Relaxed structures: Al4As3Sb

The amount of Ge in Al4As3Sb was varied, by putting it in place of one Sb atom in cells of 48 and 32 atoms. In each cell the atoms and the lattice relaxed.

Ge substituting for Sb in Al4As3Sb (Amm2), 16.7% Ge, relaxed in PBE (GPAW):
{"group": "C2", "cell": {"a": 18.323, "b": 11.761, "c": 11.648, "beta": 107.79}, "sites": [["Al", "4c", 0.0758, 0.5753, 0.4241], ["Al", "4c", 0.0796, 0.8379, 0.1605], ["Al", "4c", 0.0805, 0.3368, 0.6605], ["Al", "4c", 0.0825, 0.8309, 0.6651], ["Al", "4c", 0.0834, 0.0838, 0.4164], ["Al", "4c", 0.0835, 0.5846, 0.9161], ["Al", "4c", 0.0839, 0.0712, 0.9159], ["Al", "4c", 0.0864, 0.3377, 0.1744], ["Al", "4c", 0.2459, 0.8375, 0.9917], ["Al", "4c", 0.2465, 0.3385, 0.4927], ["Al", "4c", 0.2482, 0.5703, 0.2523], ["Al", "4c", 0.2494, 0.5846, 0.7502], ["As", "2a", 0, 0.7088, 0], ["As", "2b", 0, 0.2086, 0.5], ["As", "4c", 0.0004, 0.9581, 0.7482], ["As", "4c", 0.0007, 0.4597, 0.7495], ["As", "4c", 0.1656, 0.958, 0.5825], ["As", "4c", 0.1657, 0.4584, 0.0825], ["As", "4c", 0.1658, 0.7096, 0.8317], ["As", "4c", 0.1663, 0.4598, 0.5838], ["As", "4c", 0.1668, 0.2088, 0.3335], ["As", "4c", 0.1672, 0.9585, 0.0846], ["Ge", "2b", 0, 0.7156, 0.5], ["Sb", "2a", 0, 0.2096, 0], ["Sb", "4c", 0.1635, 0.7093, 0.3372], ["Sb", "4c", 0.1688, 0.2092, 0.833]]}

Ge substituting for Sb in Al4As3Sb (Amm2), 25% Ge, relaxed in PBE (GPAW):
{"group": "Imm2", "cell": {"a": 8.29, "b": 16.281, "c": 11.756}, "sites": [["Al", "4c", 0.2398, 0, 0.254], ["Al", "4c", 0.2488, 0, 0.7465], ["Al", "4d", 0, 0.1145, 0.4926], ["Al", "4d", 0, 0.1255, 0.0005], ["Al", "4d", 0, 0.3738, 0.4853], ["Al", "4d", 0, 0.3764, 0.0012], ["Al", "8e", 0.2392, 0.2499, 0.2548], ["As", "2a", 0, 0, 0.1254], ["As", "2b", 0, 0.5, 0.1275], ["As", "4d", 0, 0.2504, 0.1257], ["As", "8e", 0.2476, 0.1241, 0.8744], ["As", "8e", 0.25, 0.3755, 0.877], ["Ge", "2a", 0, 0, 0.6325], ["Sb", "2b", 0, 0.5, 0.6259], ["Sb", "4d", 0, 0.2469, 0.6262]]}
